Relaxed structures: CuInO2

In CuInO2, every In atom was replaced by Al or Ga. Each began in the structure of CuInO2, and the atoms and the lattice relaxed within its symmetry.

CuGaO2 (P63/mmc), held on the lattice of CuInO2, relaxed in PBEsol (VASP):
{"group": "P6_3/mmc", "cell": {"a": 3.31, "c": 11.537}, "sites": [["Cu", "2c", "1/3", "2/3", 0.25], ["Ga", "2a", 0, 0, 0], ["O", "4f", "1/3", "2/3", 0.0851]]}
